Relaxed structures: Sc6IrAg5

Films of Sc6IrAg5 with (010) faces were cut to different thicknesses. Each has the bulk's composition, and bare surfaces. Indices refer to the conventional cell of the ordered crystal (Cmmm). On the cubic axes of the simpler crystal in which Ag and Ir aren't told apart, (010) is of the type {110}. The in-plane lattice was held at the bulk's, and all atoms relaxed.

Sc6IrAg5 (Cmmm), relaxed in PBEsol:
{"group": "Cmmm", "cell": {"a": 4.735, "b": 14.271, "c": 6.668}, "sites": [["Ag", "2c", 0, 0.5, 0.5], ["Ag", "4i", 0, 0.1747, 0], ["Ag", "4j", 0, 0.1684, 0.5], ["Ir", "2b", 0, 0.5, 0], ["Sc", "4k", 0, 0, 0.2351], ["Sc", "8n", 0, 0.3415, 0.2433]]}

The (010) surface of Sc6IrAg5 (Cmmm), 7.1 Å film, relaxed in r2SCAN:
12
Lattice="6.7299 0 0 0 4.7799 0 0 0 17.9835" pbc="T T F"
Ag 0 2.39 6.609
Sc 1.599 0 6.733
Sc 5.131 0 6.733
Ag 3.365 2.39 6.827
Ir 0 0 8.992
Ag 3.365 0 8.992
Sc 1.567 2.39 8.992
Sc 5.163 2.39 8.992
Ag 3.365 2.39 11.157
Sc 1.599 0 11.251
Sc 5.131 0 11.251
Ag 0 2.39 11.375

The (010) surface of Sc6IrAg5 (Cmmm), 7.1 Å film, relaxed in PBEsol:
12
Lattice="6.6678 0 0 0 4.7352 0 0 0 17.9835" pbc="T T F"
Ag 0 2.368 6.635
Sc 1.586 0 6.742
Sc 5.082 0 6.742
Ag 3.334 2.368 6.844
Ir 0 0 8.992
Ag 3.334 0 8.992
Sc 1.556 2.368 8.992
Sc 5.112 2.368 8.992
Ag 3.334 2.368 11.14
Sc 1.586 0 11.242
Sc 5.082 0 11.242
Ag 0 2.368 11.349

The (010) surface of Sc6IrAg5 (Cmmm), 14.3 Å film, relaxed in r2SCAN:
24
Lattice="6.7299 0 0 0 4.7799 0 0 0 25.1188" pbc="T T F"
Ag 0 2.39 6.605
Sc 1.602 0 6.691
Sc 5.128 0 6.691
Ag 3.365 2.39 6.805
Ir 0 0 8.873
Ag 3.365 0 8.92
Sc 1.573 2.39 8.986
Sc 5.157 2.39 8.986
Sc 1.639 0 11.235
Sc 5.091 0 11.235
Ag 3.365 2.39 11.385
Ag 0 2.39 11.509
Ag 0 0 13.61
Ag 3.365 0 13.734
Sc 1.639 2.39 13.884
Sc 5.091 2.39 13.884
Sc 1.573 0 16.132
Sc 5.157 0 16.132
Ir 0 2.39 16.246
Ag 3.365 2.39 16.198
Ag 3.365 0 18.314
Sc 1.602 2.39 18.428
Sc 5.128 2.39 18.428
Ag 0 0 18.514

The (010) surface of Sc6IrAg5 (Cmmm), 14.3 Å film, relaxed in PBEsol:
24
Lattice="6.6678 0 0 0 4.7352 0 0 0 25.1188" pbc="T T F"
Sc 1.59 0 6.718
Sc 5.078 0 6.718
Ag 0 2.368 6.671
Ag 3.334 2.368 6.858
Ir 0 0 8.89
Ag 3.334 0 8.927
Sc 1.562 2.368 9.026
Sc 5.106 2.368 9.026
Sc 1.624 0 11.234
Sc 5.044 0 11.234
Ag 3.334 2.368 11.425
Ag 0 2.368 11.543
Ag 0 0 13.576
Ag 3.334 0 13.693
Sc 1.624 2.368 13.885
Sc 5.044 2.368 13.885
Sc 1.562 0 16.093
Sc 5.106 0 16.093
Ir 0 2.368 16.229
Ag 3.334 2.368 16.192
Ag 3.334 0 18.261
Ag 0 0 18.448
Sc 1.59 2.368 18.401
Sc 5.078 2.368 18.401

The (010) surface of Sc6IrAg5 (Cmmm), 21.4 Å film, relaxed in r2SCAN:
36
Lattice="6.7299 0 0 0 4.7799 0 0 0 32.2541" pbc="T T F"
Ag 0 2.39 6.573
Sc 1.604 0 6.665
Sc 5.126 0 6.665
Ag 3.365 2.39 6.768
Ir 0 0 8.843
Ag 3.365 0 8.896
Sc 1.574 2.39 8.954
Sc 5.156 2.39 8.954
Sc 1.637 0 11.208
Sc 5.093 0 11.208
Ag 3.365 2.39 11.35
Ag 0 2.39 11.471
Ag 0 0 13.613
Ag 3.365 0 13.72
Sc 1.638 2.39 13.848
Sc 5.091 2.39 13.848
Sc 1.581 0 16.127
Sc 5.149 0 16.127
Ir 0 2.39 16.127
Ag 3.365 2.39 16.127
Sc 1.638 2.39 18.406
Sc 5.091 2.39 18.406
Ag 3.365 0 18.534
Ag 0 0 18.642
Ag 0 2.39 20.783
Ag 3.365 2.39 20.904
Sc 1.637 0 21.046
Sc 5.093 0 21.046
Sc 1.574 2.39 23.3
Sc 5.156 2.39 23.3
Ir 0 0 23.411
Ag 3.365 0 23.358
Ag 3.365 2.39 25.487
Sc 1.604 0 25.589
Sc 5.126 0 25.589
Ag 0 2.39 25.681

The (010) surface of Sc6IrAg5 (Cmmm), 21.4 Å film, relaxed in PBEsol:
36
Lattice="6.6678 0 0 0 4.7352 0 0 0 32.2541" pbc="T T F"
Sc 1.592 0 6.727
Sc 5.076 0 6.727
Ag 0 2.368 6.665
Ag 3.334 2.368 6.849
Ir 0 0 8.896
Ag 3.334 0 8.939
Sc 1.562 2.368 9.022
Sc 5.105 2.368 9.022
Sc 1.623 0 11.243
Sc 5.045 0 11.243
Ag 3.334 2.368 11.412
Ag 0 2.368 11.527
Ag 0 0 13.619
Ag 3.334 0 13.723
Sc 1.626 2.368 13.87
Sc 5.042 2.368 13.87
Sc 1.568 0 16.127
Sc 5.1 0 16.127
Ir 0 2.368 16.127
Ag 3.334 2.368 16.127
Sc 1.626 2.368 18.384
Sc 5.042 2.368 18.384
Ag 3.334 0 18.531
Ag 0 0 18.635
Ag 0 2.368 20.727
Ag 3.334 2.368 20.842
Sc 1.623 0 21.012
Sc 5.045 0 21.012
Sc 1.562 2.368 23.232
Sc 5.105 2.368 23.232
Ag 3.334 0 23.315
Ir 0 0 23.358
Ag 3.334 2.368 25.405
Sc 1.592 0 25.527
Sc 5.076 0 25.527
Ag 0 2.368 25.589
